Relaxed structures: Li3CeSb2

In Li3CeSb2, one Li atom in 27 (7-fold site) was replaced by Mg, Cd or Hg. All runs used one cell of 54 atoms, in which the atoms and the lattice relaxed.

Mg substituting for Li (7-fold site) in Li3CeSb2 (P-3m1), 1 in 27, spin-polarized, relaxed in PBEsol:
{"group": "R3m", "cell": {"a": 13.631, "c": 21.774}, "sites": [["Ce", "9b", 0.1101, 0.5551, 0.7225], ["Ce", "9b", 0.1106, 0.2212, 0.7228], ["Ce", "9b", 0.111, 0.5555, 0.0556], ["Li", "3a", 0, 0, 0.2717], ["Li", "3a", 0, 0, 0.6057], ["Li", "9b", 0.101, 0.5505, 0.5532], ["Li", "9b", 0.1103, 0.2205, 0.5554], ["Li", "9b", 0.1108, 0.2216, 0.2221], ["Li", "9b", 0.2201, 0.1101, 0.1714], ["Li", "9b", 0.2218, 0.4436, 0.506], ["Li", "9b", 0.2221, 0.4441, 0.1726], ["Li", "18c", 0.0004, 0.3351, 0.9387], ["Mg", "3a", 0, 0, 0.9412], ["Sb", "3a", 0, 0, 0.1392], ["Sb", "3a", 0, 0, 0.4735], ["Sb", "3a", 0, 0, 0.8082], ["Sb", "9b", 0.2196, 0.4391, 0.6384], ["Sb", "9b", 0.2218, 0.1109, 0.6382], ["Sb", "9b", 0.2218, 0.1109, 0.3041], ["Sb", "18c", 0.0002, 0.3334, 0.8069]]}

Cd substituting for Li (7-fold site) in Li3CeSb2 (P-3m1), 1 in 27, spin-polarized, relaxed in PBEsol:
{"group": "R3m", "cell": {"a": 13.63, "c": 21.777}, "sites": [["Cd", "3a", 0, 0, 0.943], ["Ce", "9b", 0.1104, 0.2209, 0.723], ["Ce", "9b", 0.1109, 0.2218, 0.0554], ["Ce", "9b", 0.111, 0.222, 0.3889], ["Li", "3a", 0, 0, 0.2723], ["Li", "3a", 0, 0, 0.6063], ["Li", "9b", 0.1044, 0.5522, 0.5539], ["Li", "9b", 0.11, 0.2199, 0.5551], ["Li", "9b", 0.1104, 0.2207, 0.2219], ["Li", "9b", 0.2211, 0.1105, 0.1717], ["Li", "9b", 0.2214, 0.4429, 0.5055], ["Li", "9b", 0.2219, 0.4438, 0.1727], ["Li", "18c", 0.0008, 0.3359, 0.9382], ["Sb", "3a", 0, 0, 0.1401], ["Sb", "3a", 0, 0, 0.4738], ["Sb", "3a", 0, 0, 0.8076], ["Sb", "9b", 0.218, 0.4361, 0.6384], ["Sb", "9b", 0.2219, 0.111, 0.6384], ["Sb", "9b", 0.2221, 0.4443, 0.9709], ["Sb", "18c", 0.0003, 0.3336, 0.8067]]}

Hg substituting for Li (7-fold site) in Li3CeSb2 (P-3m1), 1 in 27, spin-polarized, relaxed in PBEsol:
{"group": "R3m", "cell": {"a": 13.65, "c": 21.736}, "sites": [["Ce", "9b", 0.1095, 0.219, 0.7238], ["Ce", "9b", 0.1101, 0.2202, 0.0545], ["Ce", "9b", 0.1109, 0.2219, 0.3886], ["Hg", "3a", 0, 0, 0.9556], ["Li", "3a", 0, 0, 0.2726], ["Li", "3a", 0, 0, 0.6065], ["Li", "9b", 0.1093, 0.2187, 0.5553], ["Li", "9b", 0.1099, 0.2198, 0.2211], ["Li", "9b", 0.1108, 0.2215, 0.8883], ["Li", "9b", 0.2205, 0.4409, 0.505], ["Li", "9b", 0.2218, 0.4436, 0.1724], ["Li", "9b", 0.222, 0.444, 0.8385], ["Li", "18c", 0.0015, 0.3371, 0.9373], ["Sb", "3a", 0, 0, 0.141], ["Sb", "3a", 0, 0, 0.4736], ["Sb", "3a", 0, 0, 0.8102], ["Sb", "9b", 0.2148, 0.4296, 0.6371], ["Sb", "9b", 0.2219, 0.111, 0.6383], ["Sb", "9b", 0.222, 0.444, 0.9708], ["Sb", "18c", 0.0004, 0.3342, 0.8059]]}
